Relaxed structures: Np

In pure Np, every Np atom was replaced by Zr, Hf, Ta or W. Each began in the structure of Np, and the atoms and the lattice relaxed within its symmetry.

Np (Im-3m), unstable to distortion according to a learned potential, relaxed in r2SCAN (our DFT code):
{"group": "Im-3m", "cell": {"a": 3.249}, "sites": [["Np", "2a", 0, 0, 0]]}

Np (Im-3m), unstable to distortion according to a learned potential, relaxed in MS-B86bl (VASP):
{"group": "Im-3m", "cell": {"a": 3.213}, "sites": [["Np", "2a", 0, 0, 0]]}

Np (Im-3m), unstable to distortion according to a learned potential, relaxed in LAK (VASP):
{"group": "Im-3m", "cell": {"a": 3.276}, "sites": [["Np", "2a", 0, 0, 0]]}

Zr (Im-3m), unstable to distortion according to a learned potential, relaxed in MS-B86bl (VASP):
{"group": "Im-3m", "cell": {"a": 3.569}, "sites": [["Zr", "2a", 0, 0, 0]]}

Zr (Im-3m), unstable to distortion according to a learned potential, relaxed in LAK (VASP):
{"group": "Im-3m", "cell": {"a": 3.662}, "sites": [["Zr", "2a", 0, 0, 0]]}

Hf (Im-3m), unstable to distortion according to a learned potential, relaxed in MS-B86bl (VASP):
{"group": "Im-3m", "cell": {"a": 3.51}, "sites": [["Hf", "2a", 0, 0, 0]]}

W (Im-3m), relaxed in MS-B86bl (VASP):
{"group": "Im-3m", "cell": {"a": 3.161}, "sites": [["W", "2a", 0, 0, 0]]}
